Relaxed structures: WTi3Si2Ge2

In WTi3Si2Ge2, every W atom was replaced by Nb or Mo. Each began in the structure of WTi3Si2Ge2, and the atoms and the lattice relaxed within its symmetry.

WTi3Si2Ge2 (Pmm2), relaxed in PBEsol (VASP):
{"group": "Pmm2", "cell": {"a": 2.995, "b": 8.182, "c": 4.912}, "sites": [["Ge", "2g", 0, 0.251, 0.6281], ["Si", "2h", 0.5, 0.2433, 0.1273], ["Ti", "1b", 0, 0.5, 0.9783], ["Ti", "1c", 0.5, 0, 0.4745], ["Ti", "1d", 0.5, 0.5, 0.4642], ["W", "1a", 0, 0, 0.9782]]}

WTi3Si2Ge2 (Pmm2), relaxed in PBE (SIESTA):
{"group": "Pmm2", "cell": {"a": 3.051, "b": 8.267, "c": 4.967}, "sites": [["Ge", "2g", 0, 0.2512, 0.6271], ["Si", "2h", 0.5, 0.2422, 0.1255], ["Ti", "1b", 0, 0.5, 0.9805], ["Ti", "1c", 0.5, 0, 0.4758], ["Ti", "1d", 0.5, 0.5, 0.463], ["W", "1a", 0, 0, 0.9816]]}

NbTi3Si2Ge2 (Pmm2), relaxed in PBEsol (VASP):
{"group": "Pmm2", "cell": {"a": 2.91, "b": 8.407, "c": 5.036}, "sites": [["Ge", "2g", 0, 0.2524, 0.6295], ["Nb", "1a", 0, 0, 0.971], ["Si", "2h", 0.5, 0.2511, 0.1371], ["Ti", "1b", 0, 0.5, 0.9715], ["Ti", "1c", 0.5, 0, 0.4677], ["Ti", "1d", 0.5, 0.5, 0.4625]]}

NbTi3Si2Ge2 (Pmm2), relaxed in PBE (SIESTA):
{"group": "Pmm2", "cell": {"a": 2.951, "b": 8.506, "c": 5.111}, "sites": [["Ge", "2g", 0, 0.2525, 0.6298], ["Nb", "1a", 0, 0, 0.9719], ["Si", "2h", 0.5, 0.2505, 0.1368], ["Ti", "1b", 0, 0.5, 0.9726], ["Ti", "1c", 0.5, 0, 0.4673], ["Ti", "1d", 0.5, 0.5, 0.461]]}

MoTi3Si2Ge2 (Pmm2), relaxed in PBEsol (VASP):
{"group": "Pmm2", "cell": {"a": 3.007, "b": 8.176, "c": 4.897}, "sites": [["Ge", "2g", 0, 0.2505, 0.6278], ["Mo", "1a", 0, 0, 0.98], ["Si", "2h", 0.5, 0.242, 0.1249], ["Ti", "1b", 0, 0.5, 0.9801], ["Ti", "1c", 0.5, 0, 0.476], ["Ti", "1d", 0.5, 0.5, 0.4645]]}

MoTi3Si2Ge2 (Pmm2), relaxed in PBE (SIESTA):
{"group": "Pmm2", "cell": {"a": 3.052, "b": 8.273, "c": 4.962}, "sites": [["Ge", "2g", 0, 0.2506, 0.6275], ["Mo", "1a", 0, 0, 0.9823], ["Si", "2h", 0.5, 0.2415, 0.1241], ["Ti", "1b", 0, 0.5, 0.9813], ["Ti", "1c", 0.5, 0, 0.476], ["Ti", "1d", 0.5, 0.5, 0.4632]]}
